Relaxed structures: Pd19PtAl8

A second Pt atom was put on Pd sites at different distances from the first, in Pt-doped Pd5Al2. All runs used one cell of 28 atoms, in which the atoms and the lattice relaxed.

Pd19PtAl8 (C2), relaxed in r2SCAN:
{"group": "C2", "cell": {"a": 8.233, "b": 12.193, "c": 8.287, "beta": 96.53}, "sites": [["Al", "4c", 0.0092, 0.7478, 0.2438], ["Al", "4c", 0.0107, 0.249, 0.7419], ["Al", "4c", 0.2406, 0.5003, 0.0081], ["Al", "4c", 0.2414, 0.003, 0.5082], ["Pd", "2a", 0, 0.1248, 0], ["Pd", "2a", 0, 0.3543, 0], ["Pd", "2a", 0, 0.8939, 0], ["Pd", "2b", 0, 0.3967, 0.5], ["Pd", "2b", 0, 0.8582, 0.5], ["Pd", "4c", 0.0424, 0.5371, 0.2023], ["Pd", "4c", 0.0488, 0.0391, 0.7071], ["Pd", "4c", 0.1983, 0.2129, 0.538], ["Pd", "4c", 0.203, 0.7107, 0.0452], ["Pd", "4c", 0.2483, 0.893, 0.2513], ["Pd", "4c", 0.2484, 0.1243, 0.2481], ["Pd", "4c", 0.2499, 0.3555, 0.2496], ["Pt", "2b", 0, 0.6266, 0.5]]}

Pd19PtAl8 (C2), relaxed in PBEsol:
{"group": "C2", "cell": {"a": 8.218, "b": 12.092, "c": 8.243, "beta": 96.81}, "sites": [["Al", "4c", 0.0098, 0.748, 0.2415], ["Al", "4c", 0.0109, 0.2488, 0.7406], ["Al", "4c", 0.2401, 0.5007, 0.0094], ["Al", "4c", 0.2403, 0.0025, 0.5096], ["Pd", "2a", 0, 0.1247, 0], ["Pd", "2a", 0, 0.354, 0], ["Pd", "2a", 0, 0.8944, 0], ["Pd", "2b", 0, 0.3963, 0.5], ["Pd", "2b", 0, 0.8568, 0.5], ["Pd", "4c", 0.0412, 0.5365, 0.2036], ["Pd", "4c", 0.0459, 0.038, 0.7073], ["Pd", "4c", 0.2017, 0.2136, 0.539], ["Pd", "4c", 0.2052, 0.7119, 0.0442], ["Pd", "4c", 0.2487, 0.8939, 0.2509], ["Pd", "4c", 0.2487, 0.1247, 0.2486], ["Pd", "4c", 0.2499, 0.3554, 0.2496], ["Pt", "2b", 0, 0.626, 0.5]]}

Pd9PtAl4 (P1), close pair, relaxed in r2SCAN:
28
Lattice="3.079 6.1127 -2.8148 -3.0803 6.0465 2.6659 6.2037 -0.0683 5.5308" pbc="T T T"
Pd 3.179 6.112 -1.455
Pd 0.987 7.143 -0.225
Al 1.439 4.574 -0.068
Pd 0.08 2.805 1.346
Pd 3.043 3.22 1.347
Pt 2.992 6.032 1.321
Pd 3.019 8.827 1.285
Pd 0.056 9.346 1.255
Pd -0.977 7.089 2.495
Al -1.412 4.54 2.645
Al 4.759 4.552 2.648
Pd 5.208 7.116 2.571
Al 4.525 10.603 2.603
Pd 4.08 1.007 2.69
Al 1.433 7.522 2.726
Al 7.629 7.57 2.728
Pd 2.104 11.064 2.678
Al 1.66 1.457 2.789
Pt 1.002 4.982 2.893
Pd 7.169 5.01 2.867
Pd 3.146 8.854 4.036
Pd 6.143 9.316 4.035
Pd 6.153 2.749 4.124
Pd 3.183 3.24 4.097
Pd 3.216 6.046 4.085
Al 4.775 7.539 5.452
Pd 5.224 4.974 5.558
Pd 3.019 5.984 6.82

Pd9PtAl4 (P1), close pair, relaxed in PBEsol:
28
Lattice="3.0695 6.0499 -2.7232 -3.0684 6.0435 2.7101 6.188 -0.0054 5.4895" pbc="T T T"
Pd 3.085 6.058 -1.373
Al 1.426 4.558 0.019
Pd 1.002 7.123 -0.044
Pd 0.031 2.8 1.36
Pd 3.087 3.23 1.379
Pt 3.07 6.019 1.375
Pd 3.066 8.791 1.371
Pd 0.011 9.314 1.353
Al 1.67 1.474 2.736
Al -1.403 4.551 2.698
Al 4.759 4.56 2.726
Pd -0.987 7.099 2.672
Pd 5.176 7.119 2.736
Al 4.504 10.593 2.74
Pd 2.088 11.021 2.682
Pd 4.086 1.05 2.798
Pt 1.023 4.962 2.825
Pd 7.172 4.996 2.788
Al 1.422 7.514 2.751
Al 7.6 7.55 2.769
Pd 6.184 2.774 4.122
Pd 3.115 3.274 4.107
Pd 3.115 6.063 4.121
Pd 3.09 8.845 4.101
Pd 6.174 9.319 4.11
Pd 5.198 4.994 5.45
Al 4.772 7.55 5.464
Pd 3.111 6.032 6.832

Pd9PtAl4 (P1), middle pair, relaxed in r2SCAN:
28
Lattice="3.104 6.0837 -2.767 -3.1049 6.0921 2.7846 6.1281 0.0075 5.4606" pbc="T T T"
Pd 3.076 6.047 -1.411
Pd 0.986 7.145 -0.13
Al 1.452 4.577 -0.013
Pd 0.001 2.79 1.377
Pd 3.085 3.286 1.371
Pt 3.068 6.107 1.361
Pd 3.095 8.9 1.369
Pt -0.02 9.307 1.39
Pd 7.118 5.057 2.613
Pd 4.044 1.051 2.717
Al 4.7 4.61 2.741
Pd 0.969 5.017 2.748
Al 1.411 7.589 2.716
Al 7.581 7.61 2.677
Al 4.491 10.682 2.718
Pd 2.072 11.11 2.741
Al 1.626 1.487 2.767
Al -1.453 4.564 2.799
Pd 5.159 7.164 2.819
Pd -0.997 7.122 2.882
Pd 6.132 2.856 4.083
Pd 3.051 3.268 4.115
Pd 3.047 6.084 4.135
Pd 3.029 8.89 4.121
Pd 6.137 9.427 4.088
Pd 5.156 5.051 5.525
Al 4.7 7.624 5.504
Pd 3.063 6.141 6.871

Pd9PtAl4 (P1), middle pair, relaxed in PBEsol:
28
Lattice="3.0965 6.041 -2.7526 -3.0962 6.0424 2.7561 6.1243 0.0017 5.432" pbc="T T T"
Pd 3.084 6.017 -1.399
Pd 1 7.103 -0.111
Al 1.43 4.548 -0.018
Pd 0.004 2.767 1.366
Pd 3.075 3.266 1.359
Pt 3.064 6.058 1.351
Pd 3.082 8.828 1.352
Pt -0.012 9.261 1.368
Pd 7.133 4.995 2.637
Pd 4.056 1.052 2.688
Al 1.641 1.48 2.747
Al 4.714 4.564 2.721
Pd 0.985 4.971 2.73
Al 1.401 7.531 2.703
Al 7.562 7.544 2.667
Al 4.477 10.595 2.694
Pd 2.059 11.014 2.726
Al -1.434 4.538 2.761
Pd -1.012 7.087 2.813
Pd 5.143 7.111 2.775
Pd 6.125 2.811 4.063
Pd 3.056 3.245 4.087
Pd 3.054 6.033 4.1
Pd 3.039 8.816 4.089
Pd 6.13 9.342 4.059
Pd 5.134 4.993 5.484
Al 4.706 7.55 5.465
Pd 3.048 6.074 6.821

Pd9PtAl4 (P1), far pair, relaxed in r2SCAN:
28
Lattice="3.0731 6.0948 -2.7274 -3.0733 6.0993 2.7371 6.1968 0.0043 5.5212" pbc="T T T"
Pd 3.079 6.114 -1.375
Al 1.451 4.608 0.028
Pd 0.993 7.171 -0.019
Pd 0.012 2.842 1.368
Pd 3.092 3.253 1.389
Pt 3.099 6.078 1.393
Pd 3.097 8.874 1.393
Pd 0.017 9.403 1.376
Al 1.659 1.487 2.724
Al -1.399 4.609 2.722
Pt -0.97 7.157 2.697
Pd 2.109 11.113 2.695
Pd 4.07 1.042 2.838
Al 4.734 4.602 2.758
Pd 1.014 5.018 2.835
Pd 7.156 5.048 2.803
Pd 5.19 7.171 2.814
Al 1.45 7.58 2.76
Al 7.605 7.615 2.797
Al 4.521 10.675 2.8
Pd 3.095 3.294 4.138
Pd 3.085 8.924 4.148
Pd 6.184 2.808 4.152
Pd 3.092 6.118 4.163
Pd 6.201 9.401 4.158
Pd 5.225 5.057 5.463
Al 4.771 7.623 5.532
Pd 3.12 6.094 6.883

Pd9PtAl4 (P1), far pair, relaxed in PBEsol:
28
Lattice="3.0771 6.0453 -2.7232 -3.076 6.0461 2.7262 6.1736 0.0019 5.4722" pbc="T T T"
Pd 3.081 6.053 -1.373
Al 1.43 4.564 0.01
Pd 1.006 7.117 -0.034
Pd 0.01 2.799 1.36
Pd 3.082 3.248 1.371
Pt 3.086 6.037 1.374
Pd 3.087 8.81 1.372
Pd 0.013 9.316 1.363
Al 1.666 1.48 2.718
Al -1.398 4.563 2.716
Al 4.74 4.558 2.735
Pt -0.998 7.112 2.706
Al 1.428 7.523 2.736
Al 7.58 7.548 2.749
Pd 2.085 11.013 2.701
Pd 4.079 1.049 2.774
Pd 1.014 4.971 2.784
Pd 7.16 4.992 2.752
Pd 5.164 7.116 2.776
Al 4.5 10.588 2.754
Pd 6.168 2.782 4.109
Pd 3.083 3.262 4.103
Pd 3.084 6.053 4.12
Pd 3.078 8.834 4.109
Pd 6.18 9.326 4.11
Pd 5.183 4.996 5.443
Al 4.761 7.551 5.481
Pd 3.094 6.047 6.831

Pd5Al2 (C2), relaxed in r2SCAN:
{"group": "C2", "cell": {"a": 8.234, "b": 12.17, "c": 8.289, "beta": 96.7}, "sites": [["Al", "4c", 0.01, 0.7487, 0.2418], ["Al", "4c", 0.0101, 0.2487, 0.7418], ["Al", "4c", 0.2399, 0.0013, 0.5081], ["Al", "4c", 0.2399, 0.5013, 0.0082], ["Pd", "2a", 0, 0.1262, 0], ["Pd", "2a", 0, 0.3566, 0], ["Pd", "2a", 0, 0.8955, 0], ["Pd", "2b", 0, 0.3956, 0.5], ["Pd", "2b", 0, 0.6262, 0.5], ["Pd", "2b", 0, 0.8566, 0.5], ["Pd", "4c", 0.0477, 0.5384, 0.2074], ["Pd", "4c", 0.0479, 0.0384, 0.7075], ["Pd", "4c", 0.2023, 0.7116, 0.0426], ["Pd", "4c", 0.2023, 0.2116, 0.5426], ["Pd", "4c", 0.25, 0.1238, 0.25], ["Pd", "4c", 0.25, 0.3544, 0.25], ["Pd", "4c", 0.25, 0.8934, 0.25]]}

Pd5Al2 (C2), relaxed in PBEsol:
{"group": "C2", "cell": {"a": 8.224, "b": 12.074, "c": 8.238, "beta": 96.93}, "sites": [["Al", "4c", 0.0102, 0.7486, 0.2403], ["Al", "4c", 0.0103, 0.2485, 0.7403], ["Al", "4c", 0.2397, 0.0014, 0.5096], ["Al", "4c", 0.2397, 0.5015, 0.0097], ["Pd", "2a", 0, 0.1254, 0], ["Pd", "2a", 0, 0.3554, 0], ["Pd", "2a", 0, 0.8952, 0], ["Pd", "2b", 0, 0.3952, 0.5], ["Pd", "2b", 0, 0.6253, 0.5], ["Pd", "2b", 0, 0.8554, 0.5], ["Pd", "4c", 0.0446, 0.5374, 0.2069], ["Pd", "4c", 0.0449, 0.0374, 0.7071], ["Pd", "4c", 0.2054, 0.7126, 0.0431], ["Pd", "4c", 0.2056, 0.2126, 0.5433], ["Pd", "4c", 0.2499, 0.1247, 0.2501], ["Pd", "4c", 0.2499, 0.3547, 0.2501], ["Pd", "4c", 0.25, 0.3947, 0.7501]]}
